Crystal record: Ni2PI (P3m1)

Ni2PI was modelled from Co2PCl (P3m1; itself made from ZnO by substitution) by replacing Co by Ni, then replacing Cl by I.

How was it computed?
Structure relaxed by PBEsol in the program VASP. Relaxed separately: the machine-learned potential MACE-MPA-0.

Computing times, on virtual CPUs of a shared server
Method | k-points | One run
PBEsol (VASP) | 12×12×5 | 3.7 min on 1 CPU
revTPSS (VASP) | 12×12×5 | 10 min on 1 CPU
MACE-MPA-0 | n/a | under 1 s on 1 CPU
One run is the wall time to compute the 4-atom cell from scratch, at fixed geometry with those k-points, plus any analysis of its bands, orbitals and charges, which differs between methods.

An atom moved by 1.2 Å as the cell relaxed, so its bonds may not be those that it was built with. The cell's proportions changed by 31% as it relaxed. A machine-learned potential finds that this structure, once disturbed, distorts and gains at least 35 meV per atom. The density of states is a broadened average over interpolated bands, and can be 20% or more from the value at the Fermi level itself. The properties listed below are for a state with no moment on Ni. The formation energy's elemental references include the I2 molecule and orthorhombic P. The Fermi velocity is from interpolated bands, which at times puts it 10 to 20% too low.

Where are the atoms?
{"space_group": "P3m1 (No. 156)", "abc_angstrom": [3.693, 3.693, 6.423], "angles": [90, 90, 120], "sites": [["P", "1a", 0, 0, 0.4277], ["I", "1b", 0.3333, 0.6667, 0.9032], ["Ni", "1b", 0.3333, 0.6667, 0.3323], ["Ni", "1a", 0, 0, 0.0974]]}

What does the calculation predict?
Property | Method and value
Formation energy (eV/atom) | PBEsol gives −0.077, MACE-MPA-0 gives −0.094
Volume per atom (Å³) | PBEsol gives 18.96, MACE-MPA-0 gives 22.51
Bulk modulus (GPa) | MACE-MPA-0 gives 24
Density of states at E_F (states/eV per atom) | PBEsol gives 0.98
Mean Fermi velocity (10⁵ m/s) | PBEsol gives 2.6

It has no band gap in PBEsol. Local-orbital PBE in the program SIESTA has no result, as it relaxes the crystal to another structure.

What is known of its stability?
At 0 K, MACE-MPA-0 finds it unstable, with imaginary vibration in a supercell of 16 atoms (down to 54i cm⁻¹).